SrScGaO4 (I4mm)

SrScGaO4 was built from CaYAlO4 (I4mm) by replacing Al by Ga, then replacing Ca by Sr, then replacing Y by Sc.

How was it computed?
Structure relaxed by PBE in the program VASP. Relaxed separately: the machine-learned potential MACE-MPA-0.

Computing times, on virtual CPUs of a shared server
Method | k-points | One run
PBE (VASP) | 6×6×6 | 60 s on 1 CPU
MACE-MPA-0 | n/a | under 1 s on 1 CPU
One run is the wall time to compute the 7-atom cell from scratch, at fixed geometry with those k-points, plus any analysis of its bands, orbitals and charges, which differs between methods.

A machine-learned potential finds that this structure, once disturbed, distorts and gains at least 127 meV per atom. In PBE, the valence edge lies off the points of symmetry and was only roughly located, which at times puts the hole mass 10% or more off.

What does the calculation predict?
Property | PBE | MACE-MPA-0
Band gap (eV) | 3.08 | n/a
Formation energy (eV/atom) | −2.505 | −2.654
Volume per atom (Å³) | 12.69 | 12.66
Harmonic-mean electron mass (m_e) | 1.082 | n/a
Harmonic-mean hole mass (m_e) | 1.65 | n/a

In PBE the gap is indirect; the valence edge is mainly O p; the conduction edge is mainly Sc d.

What is known of its stability?
At 0 K, MACE-MPA-0 finds it unstable, with imaginary vibration at the zone centre (down to 220i cm⁻¹).

Where are the atoms?
Tetragonal, I4mm (No. 107), with a = 3.798 Å, c = 12.313 Å
O 2a (0, 0, 0.1680), 2a (0, 0, 0.7995), 4b (0, 1/2, 0.0102)
Ga 2a (0, 0, 0.0149)
Sr 2a (0, 0, 0.3548)
Sc 2a (0, 0, 0.6423)

Ga has 5 O at 1.89 to 1.90 Å.